Relaxed structures: BaRuPF

Films of BaRuPF were cut with (100) or (101) faces. Each has the bulk's composition, and bare surfaces. Indices refer to the conventional cell of the ordered crystal (P4/nmm). The in-plane lattice was held at the bulk's, and all atoms relaxed.

The (100) surface of BaRuPF (P4/nmm), 10.2 Å film, relaxed in r2SCAN (VASP):
20
Lattice="4.0817 0 0 0 9.3644 0 0 0 21.1249" pbc="T T F"
F 0 4.419 6.266
Ba 2.041 2.961 6.43
P 2.041 8.416 6.545
Ru 0 0.023 6.671
Ba 0 6.257 8.305
F 2.041 4.652 8.377
Ru 2.041 0.034 8.588
P 0 1.226 8.625
Ba 2.041 3.155 10.562
F 0 4.837 10.562
P 2.041 8.19 10.562
Ru 0 9.338 10.562
Ru 2.041 0.034 12.537
P 0 1.226 12.5
F 2.041 4.652 12.748
Ba 0 6.257 12.82
Ru 0 0.023 14.454
P 2.041 8.416 14.58
Ba 2.041 2.961 14.695
F 0 4.419 14.859

The (100) surface of BaRuPF (P4/nmm), 10.2 Å film, relaxed in PBEsol (Quantum ESPRESSO):
20
Lattice="4.0589 0 0 0 9.2735 0 0 0 21.1249" pbc="T T F"
F 0 4.378 6.276
Ba 2.029 2.92 6.463
P 2.029 8.333 6.559
Ru 0 0.024 6.697
Ba 0 6.208 8.321
F 2.029 4.61 8.391
Ru 2.029 0.032 8.603
P 0 1.23 8.643
Ba 2.029 3.115 10.562
F 0 4.795 10.562
P 2.029 8.086 10.562
Ru 0 9.238 10.562
Ru 2.029 0.032 12.522
P 0 1.23 12.482
F 2.029 4.61 12.734
Ba 0 6.208 12.804
Ru 0 0.024 14.428
P 2.029 8.333 14.566
Ba 2.029 2.92 14.662
F 0 4.378 14.849

The (101) surface of BaRuPF (P4/nmm), 11.2 Å film, relaxed in r2SCAN (VASP):
24
Lattice="10.2153 0 0 0 4.0817 0 0 0 23.2201" pbc="T T F"
P 8.553 0 6.652
F 4.441 0 6.78
Ru 9.386 2.041 7.156
Ba 5.873 2.041 7.412
Ba 2.07 0 8.006
F 3.515 2.041 8.632
Ru 8.62 0 8.922
P 9.685 2.041 9.431
P 6.698 0 10.216
F 2.592 0 10.544
Ru 7.742 2.041 10.697
Ba 4.098 2.041 11.244
Ba 0.368 0 11.976
Ru 6.939 0 12.523
F 1.873 2.041 12.676
P 7.983 2.041 13.004
P 4.996 0 13.789
Ru 6.061 2.041 14.298
F 0.951 0 14.588
Ba 2.396 2.041 15.214
Ba 8.808 0 15.808
Ru 5.294 0 16.064
F 0.024 2.041 16.44
P 6.128 2.041 16.568

The (101) surface of BaRuPF (P4/nmm), 11.2 Å film, relaxed in PBEsol (Quantum ESPRESSO):
24
Lattice="10.1229 0 0 0 4.0589 0 0 0 23.2201" pbc="T T F"
P 8.524 0 6.678
F 4.445 0 6.8
Ru 9.34 2.029 7.197
Ba 5.865 2.029 7.455
Ba 2.076 0 8.023
F 3.509 2.029 8.648
Ru 8.566 0 8.946
P 9.626 2.029 9.465
P 6.634 0 10.216
F 2.569 0 10.546
Ru 7.678 2.029 10.704
Ba 4.071 2.029 11.246
Ba 0.354 0 11.974
Ru 6.87 0 12.516
F 1.857 2.029 12.674
P 7.914 2.029 13.004
P 4.922 0 13.755
Ru 5.982 2.029 14.274
F 0.916 0 14.572
Ba 2.349 2.029 15.197
Ba 8.683 0 15.765
Ru 5.208 0 16.023
F 10.103 2.029 16.42
P 6.024 2.029 16.543
